Relaxed structures: LiTlCl4

Sheets with different numbers of (100) layers were taken from layered LiTlCl4, stacked as in the bulk. Indices refer to the conventional cell of the ordered crystal (C2/m). On the hexagonal axes of the simpler crystal in which Li and Tl aren't told apart, (100) is of the type {0001}. Each sheet stands free in vacuum, and its atoms and in-plane lattice relaxed.

LiTlCl4 (C2/m), relaxed in rVV10 (our DFT code):
{"group": "C2/m", "cell": {"a": 13.059, "b": 3.912, "c": 6.416, "beta": 117.81}, "sites": [["Cl", "4i", 0.1207, 0.5, 0.2846], ["Cl", "4i", 0.1311, 0, 0.8063], ["Li", "2a", 0, 0, 0], ["Tl", "2d", 0, 0.5, 0.5]]}

LiTlCl4 (C2/m), relaxed in r2SCAN+D4 (our DFT code):
{"group": "C2/m", "cell": {"a": 13.31, "b": 3.865, "c": 6.374, "beta": 117.14}, "sites": [["Cl", "4i", 0.1157, 0.5, 0.285], ["Cl", "4i", 0.1258, 0, 0.797], ["Li", "2a", 0, 0, 0], ["Tl", "2d", 0, 0.5, 0.5]]}

A sheet of LiTlCl4 (C2/m), 1 layer, relaxed in HSE06+D3 (VASP):
6
Lattice="3.8775 0 0 0 6.3726 0 0 0 16.0279" pbc="T T F"
Cl 0 4.314 6.539
Cl 1.939 1.138 6.644
Li 0 0 8.014
Tl 1.939 3.186 8.014
Cl 1.939 5.235 9.384
Cl 0 2.058 9.489

A sheet of LiTlCl4 (C2/m), 1 layer, relaxed in rVV10 (our DFT code):
6
Lattice="3.8927 0 0 0 6.4085 0 0 0 16.0279" pbc="T T F"
Cl 0 4.364 6.49
Cl 1.946 1.087 6.614
Li 0 0 8.014
Tl 1.946 3.204 8.014
Cl 1.946 5.321 9.413
Cl 0 2.044 9.537

A sheet of LiTlCl4 (C2/m), 1 layer, relaxed in r2SCAN+D3(BJ) (our DFT code):
6
Lattice="3.8466 0 0 0 6.3648 0 0 0 16.0279" pbc="T T F"
Cl 0 4.308 6.517
Cl 1.923 1.109 6.638
Li 0 0 8.014
Tl 1.923 3.182 8.014
Cl 1.923 5.256 9.39
Cl 0 2.057 9.51

A sheet of LiTlCl4 (C2/m), 1 layer, relaxed in r2SCAN+D4 (our DFT code):
6
Lattice="3.855 0 0 0 6.3771 0 0 0 16.0279" pbc="T T F"
Cl 0 4.315 6.52
Cl 1.928 1.113 6.64
Li 0 0 8.014
Tl 1.928 3.189 8.014
Cl 1.928 5.264 9.387
Cl 0 2.062 9.508

A sheet of LiTlCl4 (C2/m), 2 layers, relaxed in HSE06+D3 (VASP):
12
Lattice="3.883 0 0 0 6.3719 0 0 0 21.8038" pbc="T T F"
Cl 0 4.316 6.433
Cl 1.942 1.13 6.541
Tl 1.942 3.182 7.897
Li 0 6.361 7.946
Cl 1.942 5.226 9.274
Cl 0 2.056 9.374
Cl 1.942 0.969 12.43
Cl 0 4.171 12.53
Li 1.942 3.036 13.858
Tl 0 6.215 13.907
Cl 0 1.895 15.263
Cl 1.942 5.081 15.37

A sheet of LiTlCl4 (C2/m), 2 layers, relaxed in rVV10 (our DFT code):
12
Lattice="3.8999 0 0 0 6.4102 0 0 0 21.8038" pbc="T T F"
Cl 0 4.366 6.474
Cl 1.95 1.086 6.603
Tl 1.95 3.207 7.997
Li 0 6.405 7.995
Cl 1.95 5.32 9.398
Cl 0 2.04 9.516
Cl 1.95 1.003 12.288
Cl 0 4.134 12.406
Li 1.95 3.049 13.809
Tl 0 6.246 13.807
Cl 0 1.958 15.201
Cl 1.95 5.088 15.33

A sheet of LiTlCl4 (C2/m), 2 layers, relaxed in r2SCAN+D3(BJ) (our DFT code):
12
Lattice="3.8499 0 0 0 6.3615 0 0 0 21.8038" pbc="T T F"
Cl 0 4.304 6.461
Cl 1.925 1.101 6.587
Tl 1.925 3.178 7.955
Li 0 6.353 7.969
Cl 1.925 5.246 9.333
Cl 0 2.05 9.45
Cl 1.925 0.97 12.354
Cl 0 4.136 12.471
Li 1.925 3.029 13.835
Tl 0 6.204 13.849
Cl 0 1.919 15.217
Cl 1.925 5.078 15.343

A sheet of LiTlCl4 (C2/m), 2 layers, relaxed in r2SCAN+D4 (our DFT code):
12
Lattice="3.859 0 0 0 6.3757 0 0 0 21.8038" pbc="T T F"
Cl 0 4.31 6.438
Cl 1.929 1.108 6.561
Tl 1.929 3.185 7.931
Li 0 6.368 7.932
Cl 1.929 5.256 9.305
Cl 0 2.055 9.422
Cl 1.929 0.972 12.381
Cl 0 4.147 12.499
Li 1.929 3.035 13.871
Tl 0 6.218 13.873
Cl 0 1.919 15.243
Cl 1.929 5.093 15.366

A sheet of LiTlCl4 (C2/m), 3 layers, relaxed in HSE06+D3 (VASP):
18
Lattice="3.8835 0 0 0 6.37 0 0 0 27.5797" pbc="T T F"
Cl 0 4.305 6.31
Cl 1.942 1.124 6.416
Tl 1.942 3.174 7.777
Li 0 6.352 7.806
Cl 1.942 5.218 9.15
Cl 0 2.046 9.25
Cl 1.942 0.971 12.322
Cl 0 4.162 12.427
Li 1.942 3.025 13.79
Tl 0 6.21 13.79
Cl 0 1.887 15.153
Cl 1.942 5.078 15.257
Cl 0 4.004 18.329
Cl 1.942 0.831 18.429
Tl 1.942 2.875 19.802
Li 0 6.068 19.773
Cl 1.942 4.925 21.164
Cl 0 1.744 21.27

A sheet of LiTlCl4 (C2/m), 3 layers, relaxed in rVV10 (our DFT code):
18
Lattice="3.9008 0 0 0 6.4092 0 0 0 27.5797" pbc="T T F"
Cl 0 4.363 6.458
Cl 1.95 1.084 6.587
Tl 1.95 3.206 7.982
Li 0 6.403 7.976
Cl 1.95 5.318 9.383
Cl 0 2.038 9.5
Cl 1.95 1.004 12.27
Cl 0 4.131 12.393
Li 1.95 3.043 13.79
Tl 0 6.248 13.79
Cl 0 1.955 15.186
Cl 1.95 5.082 15.309
Cl 0 4.048 18.08
Cl 1.95 0.768 18.197
Tl 1.95 2.881 19.597
Li 0 6.093 19.604
Cl 1.95 5.002 20.993
Cl 0 1.724 21.121

A sheet of LiTlCl4 (C2/m), 3 layers, relaxed in r2SCAN+D3(BJ) (our DFT code):
18
Lattice="3.8523 0 0 0 6.3613 0 0 0 27.5797" pbc="T T F"
Cl 0 4.303 6.424
Cl 1.926 1.1 6.549
Tl 1.926 3.177 7.915
Li 0 6.351 7.933
Cl 1.926 5.244 9.295
Cl 0 2.049 9.41
Cl 1.926 0.969 12.299
Cl 0 4.129 12.42
Li 1.926 3.02 13.79
Tl 0 6.201 13.79
Cl 0 1.912 15.16
Cl 1.926 5.072 15.281
Cl 0 3.992 18.17
Cl 1.926 0.797 18.285
Li 0 6.051 19.647
Tl 1.926 2.864 19.664
Cl 1.926 4.941 21.031
Cl 0 1.738 21.156

A sheet of LiTlCl4 (C2/m), 3 layers, relaxed in r2SCAN+D4 (our DFT code):
18
Lattice="3.8585 0 0 0 6.3733 0 0 0 27.5797" pbc="T T F"
Cl 0 4.303 6.344
Cl 1.929 1.102 6.467
Tl 1.929 3.178 7.839
Li 0 6.36 7.835
Cl 1.929 5.25 9.213
Cl 0 2.048 9.331
Cl 1.929 0.968 12.296
Cl 0 4.14 12.418
Li 1.929 3.026 13.79
Tl 0 6.213 13.79
Cl 0 1.913 15.161
Cl 1.929 5.084 15.283
Cl 0 4.004 18.249
Cl 1.929 0.803 18.367
Tl 1.929 2.874 19.74
Li 0 6.065 19.745
Cl 1.929 4.95 21.113
Cl 0 1.75 21.236
